Relaxed structures: V2WRh

In V2WRh, one Rh atom in 8 was replaced by Co or Ru. All runs used one cell of 32 atoms, in which the atoms and the lattice relaxed.

V2WRh (P4/mmm), relaxed in r2SCAN+rVV10:
{"group": "P4/mmm", "cell": {"a": 3.035, "c": 6.037}, "sites": [["Rh", "1d", 0.5, 0.5, 0.5], ["V", "2g", 0, 0, 0.244], ["W", "1c", 0.5, 0.5, 0]]}

V2WRh (P4/mmm), relaxed in HSE06:
{"group": "P4/mmm", "cell": {"a": 3.036, "c": 6.014}, "sites": [["Rh", "1d", 0.5, 0.5, 0.5], ["V", "2g", 0, 0, 0.2462], ["W", "1c", 0.5, 0.5, 0]]}

V2WRh (P4/mmm), relaxed in HSEsol:
{"group": "P4/mmm", "cell": {"a": 3.014, "c": 5.972}, "sites": [["Rh", "1d", 0.5, 0.5, 0.5], ["V", "2g", 0, 0, 0.2453], ["W", "1c", 0.5, 0.5, 0]]}

Co substituting for Rh in V2WRh (P4/mmm), 1 in 8, spin-polarized, relaxed in r2SCAN:
{"group": "I4/mmm", "cell": {"a": 8.6, "c": 12.086}, "sites": [["Co", "2a", 0, 0, 0], ["Rh", "2b", 0, 0, 0.5], ["Rh", "4c", 0, 0.5, 0], ["Rh", "8h", 0.2499, 0.2499, 0], ["V", "16n", 0, 0.2475, 0.1259], ["V", "16n", 0, 0.2501, 0.3717], ["W", "4d", 0, 0.5, 0.25], ["W", "4e", 0, 0, 0.2487], ["W", "8f", 0.25, 0.25, 0.25]]}

Co substituting for Rh in V2WRh (P4/mmm), 1 in 8, spin-polarized, relaxed in PBEsol:
{"group": "I4/mmm", "cell": {"a": 8.558, "c": 11.971}, "sites": [["Co", "2a", 0, 0, 0], ["Rh", "2b", 0, 0, 0.5], ["Rh", "4c", 0, 0.5, 0], ["Rh", "8h", 0.2473, 0.2473, 0.5], ["V", "16n", 0, 0.2471, 0.1256], ["V", "16n", 0, 0.2501, 0.3703], ["W", "4d", 0, 0.5, 0.25], ["W", "4e", 0, 0, 0.2479], ["W", "8f", 0.25, 0.25, 0.25]]}

Co substituting for Rh in V2WRh (P4/mmm), 1 in 8, spin-polarized, relaxed in r2SCAN+rVV10:
{"group": "I4/mmm", "cell": {"a": 8.578, "c": 12.047}, "sites": [["Co", "2a", 0, 0, 0], ["Rh", "2b", 0, 0, 0.5], ["Rh", "4c", 0, 0.5, 0], ["Rh", "8h", 0.2497, 0.2497, 0.5], ["V", "16n", 0, 0.2475, 0.1257], ["V", "16n", 0, 0.2501, 0.3717], ["W", "4d", 0, 0.5, 0.25], ["W", "4e", 0, 0, 0.2487], ["W", "8f", 0.25, 0.25, 0.25]]}

Ru substituting for Rh in V2WRh (P4/mmm), 1 in 8, relaxed in r2SCAN:
{"group": "I4/mmm", "cell": {"a": 8.597, "c": 12.122}, "sites": [["Rh", "2b", 0, 0, 0.5], ["Rh", "4c", 0, 0.5, 0], ["Rh", "8h", 0.2496, 0.2496, 0.5], ["Ru", "2a", 0, 0, 0], ["V", "16n", 0, 0.2482, 0.1274], ["V", "16n", 0, 0.2504, 0.3719], ["W", "4d", 0, 0.5, 0.25], ["W", "4e", 0, 0, 0.2508], ["W", "8f", 0.25, 0.25, 0.25]]}

Ru substituting for Rh in V2WRh (P4/mmm), 1 in 8, relaxed in PBEsol:
{"group": "I4/mmm", "cell": {"a": 8.554, "c": 12.041}, "sites": [["Rh", "2b", 0, 0, 0.5], ["Rh", "4c", 0, 0.5, 0], ["Rh", "8h", 0.2498, 0.2498, 0.5], ["Ru", "2a", 0, 0, 0], ["V", "16n", 0, 0.2481, 0.1281], ["V", "16n", 0, 0.2504, 0.3714], ["W", "4d", 0, 0.5, 0.25], ["W", "4e", 0, 0, 0.2509], ["W", "8f", 0.25, 0.25, 0.25]]}

Ru substituting for Rh in V2WRh (P4/mmm), 1 in 8, relaxed in r2SCAN+rVV10:
{"group": "I4/mmm", "cell": {"a": 8.576, "c": 12.086}, "sites": [["Rh", "2b", 0, 0, 0.5], ["Rh", "4c", 0, 0.5, 0], ["Rh", "8h", 0.2496, 0.2496, 0.5], ["Ru", "2a", 0, 0, 0], ["V", "16n", 0, 0.2482, 0.1273], ["V", "16n", 0, 0.2504, 0.3721], ["W", "4d", 0, 0.5, 0.25], ["W", "4e", 0, 0, 0.2508], ["W", "8f", 0.25, 0.25, 0.25]]}

Ru substituting for Rh in V2WRh (P4/mmm), 1 in 8, relaxed in HSE06:
{"group": "I4/mmm", "cell": {"a": 8.574, "c": 12.055}, "sites": [["Rh", "2b", 0, 0, 0.5], ["Rh", "4c", 0, 0.5, 0], ["Rh", "8h", 0.2459, 0.2459, 0], ["Ru", "2a", 0, 0, 0], ["V", "16n", 0, 0.2483, 0.1273], ["V", "16n", 0, 0.2502, 0.3739], ["W", "4d", 0, 0.5, 0.25], ["W", "4e", 0, 0, 0.2517], ["W", "8f", 0.25, 0.25, 0.25]]}

Ru substituting for Rh in V2WRh (P4/mmm), 1 in 8, relaxed in HSEsol:
{"group": "I4/mmm", "cell": {"a": 8.511, "c": 11.969}, "sites": [["Rh", "2b", 0, 0, 0.5], ["Rh", "4c", 0, 0.5, 0], ["Rh", "8h", 0.2461, 0.2461, 0], ["Ru", "2a", 0, 0, 0], ["V", "16n", 0, 0.2483, 0.1276], ["V", "16n", 0, 0.2501, 0.3736], ["W", "4d", 0, 0.5, 0.25], ["W", "4e", 0, 0, 0.2518], ["W", "8f", 0.25, 0.25, 0.25]]}
